Relaxed structures: Cu2AlGaO4

In Cu2AlGaO4, one Cu atom in 8 was replaced by Na, Zn or Hg. All runs used one cell of 32 atoms, in which the atoms and the lattice relaxed.

Na substituting for Cu in Cu2AlGaO4 (P-3m1), 1 in 8, relaxed in PBE:
{"group": "P3m1", "cell": {"a": 5.917, "c": 11.577}, "sites": [["Al", "1c", "2/3", "1/3", 0.0007], ["Al", "3d", 0.1649, 0.3298, 0.0032], ["Cu", "1b", "1/3", "2/3", 0.246], ["Cu", "3d", 0.0022, 0.5011, 0.7538], ["Cu", "3d", 0.3452, 0.1726, 0.2465], ["Ga", "1c", "2/3", "1/3", 0.501], ["Ga", "3d", 0.1657, 0.3314, 0.4963], ["Na", "1a", 0, 0, 0.753], ["O", "1a", 0, 0, 0.576], ["O", "1a", 0, 0, 0.9306], ["O", "1b", "1/3", "2/3", 0.0825], ["O", "1b", "1/3", "2/3", 0.4093], ["O", "3d", 0.0007, 0.5003, 0.592], ["O", "3d", 0.3406, 0.1703, 0.4075], ["O", "3d", 0.341, 0.1705, 0.0849], ["O", "3d", 0.5002, 0.0004, 0.916]]}

Zn substituting for Cu in Cu2AlGaO4 (P-3m1), 1 in 8, spin-polarized, relaxed in PBE:
32
Lattice="5.9127 -0.0032 -0.0044 -2.9591 5.1143 0.0036 -0.0086 0.0031 11.5638" pbc="T T T"
Al 2.949 0.001 0.028
Al 5.904 -0.001 0.037
Al 1.47 2.559 0.038
Al 4.423 2.557 0.017
O -0.015 1.711 0.976
O 2.954 1.712 0.975
O -1.489 4.256 0.978
O 1.469 4.262 0.974
Cu -0.021 1.716 2.86
Cu 2.964 1.72 2.857
Cu -1.49 4.242 2.861
Cu 1.472 4.258 2.858
O -0.013 1.711 4.735
O 2.957 1.711 4.73
O -1.486 4.254 4.735
O 1.472 4.26 4.734
Ga 1.474 2.558 5.765
Ga 4.427 2.556 5.788
Ga -2.963 5.115 5.766
Ga -0.004 5.112 5.77
O 1.486 0.849 6.791
O 4.426 0.848 6.833
O -0.005 3.411 6.84
O 2.946 3.413 6.842
Cu 4.462 0.856 8.725
Zn 1.134 0.971 8.719
Cu -0.002 3.368 8.729
Cu 2.919 3.447 8.727
O 4.409 0.855 10.624
O -0.02 3.418 10.625
O 2.935 3.416 10.619
O 1.47 0.855 10.666

Hg substituting for Cu in Cu2AlGaO4 (P-3m1), 1 in 8, spin-polarized, relaxed in PBE:
{"group": "P3m1", "cell": {"a": 5.91, "c": 11.733}, "sites": [["Al", "1c", "2/3", "1/3", 0.0015], ["Al", "3d", 0.1674, 0.3347, 0.0068], ["Cu", "1b", "1/3", "2/3", 0.2457], ["Cu", "3d", 0.0048, 0.5024, 0.7539], ["Cu", "3d", 0.3468, 0.1734, 0.2466], ["Ga", "1c", "2/3", "1/3", 0.501], ["Ga", "3d", 0.1679, 0.3358, 0.4924], ["Hg", "1a", 0, 0, 0.7528], ["O", "1a", 0, 0, 0.5673], ["O", "1a", 0, 0, 0.9393], ["O", "1b", "1/3", "2/3", 0.085], ["O", "1b", "1/3", "2/3", 0.406], ["O", "3d", 0.001, 0.5005, 0.919], ["O", "3d", 0.0025, 0.5012, 0.5893], ["O", "3d", 0.3413, 0.1706, 0.4058], ["O", "3d", 0.3414, 0.1707, 0.0867]]}
